Tetragonal Sc3Ni2Ga from first principles

The starting structure is a calculated one from the Alexandria database (agm003437778).

Method
We optimised the atoms and lattice with plane-wave r2SCAN, keeping the symmetry. For comparison we relaxed it with the hybrid HSE06.

Computing times, on virtual CPUs of a shared AMD EPYC server
Method | k-points | One run
r2SCAN | 12×12×4 | 51 s on 1 CPU
r2SCAN (second run) | 12×12×4 | 37 s on 1 CPU
HSE06 | 10×10×3 | 45 s on 4 CPUs
HISS | 10×10×3 | 40 s on 4 CPUs
PBEsol+DMFT (w2dynamics) | 14×14×6 | not given
One run is the wall time to compute the 6-atom cell from scratch, at fixed geometry with those k-points, plus any analysis of its bands, orbitals and charges, which differs between methods. DMFT's k-points and times are for primitive cells, which can have fewer atoms, and one run covers its bands and all the iterations of its loop.

The properties listed below are for a state with no moment on Ni. The plasma energy is the unscreened one, from the bands' slopes on the Fermi surface, which was sampled on a fine grid of its own, and not on the k-mesh. It is not the plasmon's energy, which is shifted by transitions between bands. Among metals that have been measured, Drude fits to optical data mostly come within 10% of such values for simple and noble metals. They are up to about 40% lower for transition metals and their compounds, and lower still for strongly correlated ones. The mean over directions is a root mean square. The product ρλ of resistivity and mean free path follows from the Fermi surface alone, which was sampled on a fine grid of its own, and not on the k-mesh. It assumes one mean free path λ for all electrons, and gives neither ρ nor λ by itself. The smaller it is, the less resistivity a thin film's or wire's surfaces add. As a guide to real films it is rough: among metals that have been measured, fits to resistivity against thickness match it for some, and are larger for most, at times tenfold. The mean over directions is a harmonic one. HSE06 tends to make a metal's bands too wide and its moments too large, so a GGA is often nearer to measurement.

Properties
Property | r2SCAN | HSE06
Formation energy (eV/atom) | −0.553 | −0.567
Volume per atom (Å³) | 16.64 | 16.77
Drude plasma energy (mean over directions), in eV | 5.02 | n/a
Resistivity times mean free path, ρλ (mean over directions), in 10⁻¹⁶ Ω m² | 10.4 | n/a

It has no band gap in r2SCAN, and the states at the Fermi level are mainly Sc d and Ni d. It has none in HSE06 or HISS either. Dynamical mean-field theory (PBEsol+DMFT in w2dynamics; U = 8.5 eV and J = 0.93 eV on Ni d) describes the paramagnet at 600 K. Such results depend on U and J. The paramagnet is a Fermi liquid. It has a mass enhancement of 1.1 and no large unscreened d moment.

Stability
At 0 K, PBEsol in a DFT program finds no imaginary vibration in a supercell of 192 atoms.

Structure
The crystal is tetragonal (P4/mmm). Its primitive cell in extended XYZ format, in Å:
6
Lattice="3.184 0 0 0 3.184 0 0 0 9.8501" pbc="T T T"
Sc 0 0 0
Sc 0 0 3.1
Sc 0 0 6.751
Ni 1.592 1.592 1.605
Ni 1.592 1.592 8.245
Ga 1.592 1.592 4.925